Relaxed structures: Si2GeSn

Biaxial strain was applied to Si2GeSn in the (001) plane. Positive strain is tensile. The atoms and the rest of the lattice relaxed, so that the only stress is the imposed one.

Si2GeSn (P-4m2), relaxed in MS2 (GPAW):
{"group": "P-4m2", "cell": {"a": 4.079, "c": 5.8}, "sites": [["Ge", "1b", 0.5, 0.5, 0], ["Si", "2g", 0, 0.5, 0.2318], ["Sn", "1d", 0, 0, 0.5]]}

Si2GeSn (P-4m2), relaxed in revPBE (SIESTA):
{"group": "P-4m2", "cell": {"a": 4.166, "c": 5.91}, "sites": [["Ge", "1b", 0.5, 0.5, 0], ["Si", "2g", 0, 0.5, 0.2327], ["Sn", "1d", 0, 0, 0.5]]}

Si2GeSn (P-4m2), -2% biaxial strain in the (001) plane, relaxed in MS2 (GPAW):
{"group": "P-4m2", "cell": {"a": 3.998, "c": 5.892}, "sites": [["Ge", "1b", 0.5, 0.5, 0], ["Si", "2g", 0, 0.5, 0.2315], ["Sn", "1d", 0, 0, 0.5]]}

Si2GeSn (P-4m2), -2% biaxial strain in the (001) plane, relaxed in revPBE (SIESTA):
{"group": "P-4m2", "cell": {"a": 4.083, "c": 5.991}, "sites": [["Ge", "1b", 0.5, 0.5, 0], ["Si", "2g", 0, 0.5, 0.2324], ["Sn", "1d", 0, 0, 0.5]]}

Si2GeSn (P-4m2), -1% biaxial strain in the (001) plane, relaxed in MS2 (GPAW):
{"group": "P-4m2", "cell": {"a": 4.039, "c": 5.846}, "sites": [["Ge", "1b", 0.5, 0.5, 0], ["Si", "2g", 0, 0.5, 0.2316], ["Sn", "1d", 0, 0, 0.5]]}

Si2GeSn (P-4m2), -1% biaxial strain in the (001) plane, relaxed in revPBE (SIESTA):
{"group": "P-4m2", "cell": {"a": 4.125, "c": 5.951}, "sites": [["Ge", "1b", 0.5, 0.5, 0], ["Si", "2g", 0, 0.5, 0.2326], ["Sn", "1d", 0, 0, 0.5]]}

Si2GeSn (P-4m2), +1% biaxial strain in the (001) plane, relaxed in MS2 (GPAW):
{"group": "P-4m2", "cell": {"a": 4.12, "c": 5.753}, "sites": [["Ge", "1b", 0.5, 0.5, 0], ["Si", "2g", 0, 0.5, 0.2319], ["Sn", "1d", 0, 0, 0.5]]}

Si2GeSn (P-4m2), +1% biaxial strain in the (001) plane, relaxed in revPBE (SIESTA):
{"group": "P-4m2", "cell": {"a": 4.208, "c": 5.868}, "sites": [["Ge", "1b", 0.5, 0.5, 0], ["Si", "2g", 0, 0.5, 0.2328], ["Sn", "1d", 0, 0, 0.5]]}

Si2GeSn (P-4m2), +2% biaxial strain in the (001) plane, relaxed in MS2 (GPAW):
{"group": "P-4m2", "cell": {"a": 4.161, "c": 5.706}, "sites": [["Ge", "1b", 0.5, 0.5, 0], ["Si", "2g", 0, 0.5, 0.2321], ["Sn", "1d", 0, 0, 0.5]]}

Si2GeSn (P-4m2), +2% biaxial strain in the (001) plane, relaxed in revPBE (SIESTA):
{"group": "P-4m2", "cell": {"a": 4.25, "c": 5.826}, "sites": [["Ge", "1b", 0.5, 0.5, 0], ["Si", "2g", 0, 0.5, 0.2329], ["Sn", "1d", 0, 0, 0.5]]}

Si2GeSn (P-4m2), +2% biaxial strain in the (001) plane, other dimensions held, relaxed in MS2 (GPAW):
{"group": "P-4m2", "cell": {"a": 4.161, "c": 5.8}, "sites": [["Ge", "1b", 0.5, 0.5, 0], ["Si", "2g", 0, 0.5, 0.2323], ["Sn", "1d", 0, 0, 0.5]]}

Si2GeSn (P-4m2), +2% biaxial strain in the (001) plane, other dimensions held, relaxed in revPBE (SIESTA):
{"group": "P-4m2", "cell": {"a": 4.25, "c": 5.91}, "sites": [["Ge", "1b", 0.5, 0.5, 0], ["Si", "2g", 0, 0.5, 0.2332], ["Sn", "1d", 0, 0, 0.5]]}
